Computed properties of KTlAgTaSe4 (I222)

This crystal was modelled from KTl2TaSe4 (I-42m) by replacing 50% of the Tl by In in an ordered pattern, then replacing In by Ag.

Our DFT code relaxed the cell in r2SCAN, with our DFT code's soft PAW datasets, plane waves to 500 eV, Gaussian smearing of 0.02 eV. A copy was also relaxed with the hybrid HSE06 (our DFT code), PBEsol (our DFT code) and the machine-learned potential PET-OMAD-S+D3(BJ).

Computing times, on virtual CPUs of a shared AMD EPYC server
Method | k-points | One run
r2SCAN (our DFT code) | 4×4×4 | 56 s on 1 CPU
PBEsol (our DFT code) | 4×4×4 | 30 s on 1 CPU
r2SCAN+D3(BJ)-ATM (our DFT code) | 4×4×4 | 39 s on 1 CPU
TM (VASP) | 4×4×4 | not given
DD-r2SCANH (VASP) | 3×3×3 | not given
HSE06 (our DFT code) | 3×3×3 | 93 s on 1 CPU
PET-OMAD-S+D3(BJ) | n/a | under 1 s on 1 CPU
One run is the wall time to compute the 8-atom cell from scratch, at fixed geometry with those k-points, plus any analysis of its bands, orbitals and charges, which differs between methods. One run of DD-r2SCANH (VASP) leaves out the run for its permittivity. Semilocal runs correct the energies, forces and stresses of HSE06 (our DFT code) for a coarse k-mesh, and a single run's time leaves them out.

The cell's proportions changed by 23% as it relaxed. A machine-learned potential finds that this structure, once disturbed, distorts and gains at least 42 meV per atom. Spin-orbit coupling is left out of the properties listed below, though the crystal holds Tl. The HSE06 k-mesh is coarse, which can put its gap about 0.05 eV off.

The crystal is orthorhombic (I222). Its primitive cell in POSCAR format:
KTlAgTaSe4
1.0
-3.3185 4.0624 4.1339
3.3185 -4.0624 4.1339
3.3185 4.0624 -4.1339
K Se Ta Ag Tl
1 4 1 1 1
Direct
0 0 0
0.5076 0.5482 0.3862
0.4924 0.8785 0.0406
0.162 0.1215 0.6138
0.838 0.4518 0.9594
0.5 0.5 0
0.5 0 0.5
0 0.5 0.5

At 0 K, r2SCAN finds a vibration that is very soft or unstable.

Property | r2SCAN | HSE06 | PBEsol | PET-OMAD-S+D3(BJ)
Band gap (eV) | 2.03 | 2.57 | 1.66 | n/a
Formation energy (eV/atom) | −0.834 | −0.798 | −0.643 | −0.600
Volume per atom (Å³) | 27.87 | 28.42 | 26.24 | 24.32
Bulk modulus (GPa) | n/a | n/a | n/a | 34
Harmonic-mean electron mass (m_e) | 0.833 | 0.761 | 0.776 | n/a
Harmonic-mean hole mass (m_e) | 0.96 | 0.92 | 0.80 | n/a

In r2SCAN the gap is indirect; the valence edge is mainly Se p.